Relaxed structures: Nb2WCN2

One point defect at a time was put into Nb2WCN2: C vacancy; Nb vacancy (next to 3 C and 3 N). The perfect cell has 24 atoms. Its lattice was held, and the atoms relaxed.

Nb2WCN2 (P3m1), relaxed in r2SCAN (our DFT code):
{"group": "P3m1", "cell": {"a": 2.939, "c": 8.623}, "sites": [["C", "1c", "2/3", "1/3", 0.6558], ["N", "1c", "2/3", "1/3", 0.0041], ["N", "1c", "2/3", "1/3", 0.3392], ["Nb", "1a", 0, 0, 0.1679], ["Nb", "1a", 0, 0, 0.8322], ["W", "1a", 0, 0, 0.5008]]}

Nb2WCN2 (P3m1), relaxed in r2SCAN+D3(BJ) (our DFT code):
{"group": "P3m1", "cell": {"a": 2.929, "c": 8.597}, "sites": [["C", "1b", "1/3", "2/3", 0.656], ["N", "1b", "1/3", "2/3", 0.004], ["N", "1b", "1/3", "2/3", 0.3391], ["Nb", "1c", "2/3", "1/3", 0.1678], ["Nb", "1c", "2/3", "1/3", 0.8323], ["W", "1c", "2/3", "1/3", 0.5007]]}

A neutral C vacancy in Nb2WCN2 (P3m1), 24-atom cell, relaxed in r2SCAN (our DFT code):
{"group": "P3m1", "cell": {"a": 5.878, "c": 8.623}, "sites": [["C", "3d", 0, 0.5, 0.3433], ["N", "1a", 0, 0, 0.6583], ["N", "1a", 0, 0, 0.9949], ["N", "3d", 0.0007, 0.5004, 0.662], ["N", "3d", 0.0017, 0.5008, 0.9966], ["Nb", "1c", "2/3", "1/3", 0.1695], ["Nb", "1c", "2/3", "1/3", 0.8333], ["Nb", "3d", 0.1655, 0.331, 0.1659], ["Nb", "3d", 0.1662, 0.3325, 0.8318], ["W", "1c", "2/3", "1/3", 0.4996], ["W", "3d", 0.1675, 0.335, 0.5009]]}

A neutral C vacancy in Nb2WCN2 (P3m1), 24-atom cell, relaxed in PBE (VASP):
{"group": "P3m1", "cell": {"a": 5.897, "c": 8.639}, "sites": [["C", "3d", 0.5001, 0.0001, 0.3421], ["N", "1a", 0, 0, 0.6581], ["N", "1a", 0, 0, 0.9962], ["N", "3d", 0.0006, 0.5003, 0.6631], ["N", "3d", 0.002, 0.501, 0.9967], ["Nb", "1c", "2/3", "1/3", 0.1691], ["Nb", "1c", "2/3", "1/3", 0.8335], ["Nb", "3d", 0.1659, 0.3318, 0.1659], ["Nb", "3d", 0.1663, 0.3326, 0.8319], ["W", "1c", "2/3", "1/3", 0.4994], ["W", "3d", 0.1676, 0.3352, 0.5004]]}

A neutral C vacancy in Nb2WCN2 (P3m1), 24-atom cell, relaxed in PBEsol (our DFT code):
{"group": "P3m1", "cell": {"a": 5.846, "c": 8.566}, "sites": [["C", "3d", 0.5, 0.0001, 0.3423], ["N", "1a", 0, 0, 0.6579], ["N", "1a", 0, 0, 0.9961], ["N", "3d", 0.0008, 0.5004, 0.6626], ["N", "3d", 0.0022, 0.5011, 0.9969], ["Nb", "1c", "2/3", "1/3", 0.1688], ["Nb", "1c", "2/3", "1/3", 0.8334], ["Nb", "3d", 0.1657, 0.3315, 0.1659], ["Nb", "3d", 0.1663, 0.3326, 0.8318], ["W", "1c", "2/3", "1/3", 0.4999], ["W", "3d", 0.1675, 0.335, 0.5008]]}

A neutral C vacancy in Nb2WCN2 (P3m1), 24-atom cell, relaxed in r2SCAN+D3(BJ) (our DFT code):
{"group": "P3m1", "cell": {"a": 5.857, "c": 8.597}, "sites": [["C", "3d", 0.5001, 0.0001, 0.3431], ["N", "1a", 0, 0, 0.6584], ["N", "1a", 0, 0, 0.995], ["N", "3d", 0.0008, 0.5004, 0.662], ["N", "3d", 0.0017, 0.5009, 0.9967], ["Nb", "1c", "2/3", "1/3", 0.1693], ["Nb", "1c", "2/3", "1/3", 0.8334], ["Nb", "3d", 0.1654, 0.3307, 0.166], ["Nb", "3d", 0.1663, 0.3325, 0.8318], ["W", "1c", "2/3", "1/3", 0.4996], ["W", "3d", 0.1673, 0.3347, 0.5008]]}

A neutral Nb vacancy (next to 3 C and 3 N) in Nb2WCN2 (P3m1), 24-atom cell, relaxed in r2SCAN (our DFT code):
{"group": "P3m1", "cell": {"a": 5.878, "c": 8.623}, "sites": [["C", "1c", "2/3", "1/3", 0.3395], ["C", "3d", 0.1607, 0.3214, 0.3449], ["N", "1c", "2/3", "1/3", 0.0018], ["N", "1c", "2/3", "1/3", 0.6609], ["N", "3d", 0.1585, 0.3169, 0.9933], ["N", "3d", 0.1679, 0.3358, 0.6598], ["Nb", "1b", "1/3", "2/3", 0.8465], ["Nb", "3d", 0.3199, 0.16, 0.1682], ["Nb", "3d", 0.3305, 0.1653, 0.8322], ["W", "1b", "1/3", "2/3", 0.4903], ["W", "3d", 0.3316, 0.1658, 0.4994]]}

A neutral Nb vacancy (next to 3 C and 3 N) in Nb2WCN2 (P3m1), 24-atom cell, relaxed in PBEsol (our DFT code):
{"group": "P3m1", "cell": {"a": 5.846, "c": 8.566}, "sites": [["C", "1b", "1/3", "2/3", 0.3392], ["C", "3d", 0.3454, 0.1727, 0.3441], ["N", "1b", "1/3", "2/3", 0.0011], ["N", "1b", "1/3", "2/3", 0.6615], ["N", "3d", 0.3305, 0.1653, 0.6605], ["N", "3d", 0.3501, 0.1751, 0.9933], ["Nb", "1a", 0, 0, 0.8464], ["Nb", "3d", 0.5014, 0.0027, 0.8323], ["Nb", "3d", 0.5059, 0.0118, 0.1677], ["W", "1a", 0, 0, 0.4912], ["W", "3d", 0.5008, 0.0015, 0.4998]]}

A neutral Nb vacancy (next to 3 C and 3 N) in Nb2WCN2 (P3m1), 24-atom cell, relaxed in r2SCAN+D3(BJ) (our DFT code):
{"group": "P3m1", "cell": {"a": 5.857, "c": 8.597}, "sites": [["C", "1b", "1/3", "2/3", 0.3393], ["C", "3d", 0.3449, 0.1725, 0.3444], ["N", "1b", "1/3", "2/3", 0.0017], ["N", "1b", "1/3", "2/3", 0.661], ["N", "3d", 0.3307, 0.1654, 0.6599], ["N", "3d", 0.3494, 0.1747, 0.9937], ["Nb", "1a", 0, 0, 0.8466], ["Nb", "3d", 0.5014, 0.0027, 0.8323], ["Nb", "3d", 0.5063, 0.0126, 0.1681], ["W", "1a", 0, 0, 0.4902], ["W", "3d", 0.5009, 0.0017, 0.4994]]}
